Relaxed structures: Ge2Sb2SeTe4

In Ge2Sb2SeTe4, a fraction x of the Ge atoms was replaced by Sn. Every composition used one cell of 9 atoms with 2 of these sites, and the atoms and the lattice relaxed.

Ge2Sb2SeTe4 (Cm), unstable to distortion according to a learned potential, relaxed in r2SCAN (VASP):
{"group": "Cm", "cell": {"a": 13.585, "b": 6.017, "c": 9.602, "beta": 134.25}, "sites": [["Ge", "2a", 0.0158, 0.5, 0.9853], ["Ge", "2a", 0.3884, 0.5, 0.6154], ["Sb", "2a", 0.1699, 0.5, 0.7614], ["Sb", "2a", 0.2801, 0, 0.1635], ["Se", "2a", 0.4219, 0, 0.6365], ["Te", "2a", 0.0033, 0, 0.0057], ["Te", "2a", 0.114, 0.5, 0.4152], ["Te", "2a", 0.2036, 0, 0.8019], ["Te", "2a", 0.3031, 0.5, 0.2151]]}

Ge2Sb2SeTe4 (Cm), unstable to distortion according to a learned potential, relaxed in PBE (VASP):
{"group": "Cm", "cell": {"a": 13.62, "b": 6.051, "c": 9.616, "beta": 134.42}, "sites": [["Ge", "2a", 0.1088, 0, 0.3836], ["Ge", "2a", 0.486, 0, 0.0127], ["Sb", "2a", 0.215, 0.5, 0.8293], ["Sb", "2a", 0.3295, 0, 0.2374], ["Se", "2a", 0.0813, 0.5, 0.3692], ["Te", "2a", 0.1959, 0, 0.785], ["Te", "2a", 0.2968, 0.5, 0.1983], ["Te", "2a", 0.3892, 0, 0.5907], ["Te", "2a", 0.4975, 0.5, 0.9937]]}

SnGeSb2SeTe4 (Cm), unstable to distortion according to a learned potential, relaxed in PBEsol (GPAW):
{"group": "Cm", "cell": {"a": 13.313, "b": 6.035, "c": 9.445, "beta": 134.45}, "sites": [["Ge", "2a", 0.2193, 0.5, 0.8221], ["Sb", "2a", 0.1018, 0, 0.4263], ["Sb", "2a", 0.3911, 0.5, 0.5915], ["Se", "2a", 0.1981, 0, 0.7896], ["Sn", "2a", 0.4861, 0, 0.9758], ["Te", "2a", 0.001, 0, 0.0032], ["Te", "2a", 0.1019, 0.5, 0.4132], ["Te", "2a", 0.299, 0.5, 0.1942], ["Te", "2a", 0.4017, 0, 0.5841]]}

SnGeSb2SeTe4 (Cm), unstable to distortion according to a learned potential, relaxed in PBE (VASP):
{"group": "Cm", "cell": {"a": 13.731, "b": 6.157, "c": 9.78, "beta": 134.49}, "sites": [["Ge", "2a", 0.0883, 0, 0.8088], ["Sb", "2a", 0.187, 0.5, 0.5786], ["Sb", "2a", 0.322, 0, 0.4192], ["Se", "2a", 0.0842, 0.5, 0.7803], ["Sn", "2a", 0.4899, 0, 0.9696], ["Te", "2a", 0.0111, 0, 0.0088], ["Te", "2a", 0.1959, 0, 0.5982], ["Te", "2a", 0.3148, 0.5, 0.4277], ["Te", "2a", 0.4068, 0, 0.2088]]}
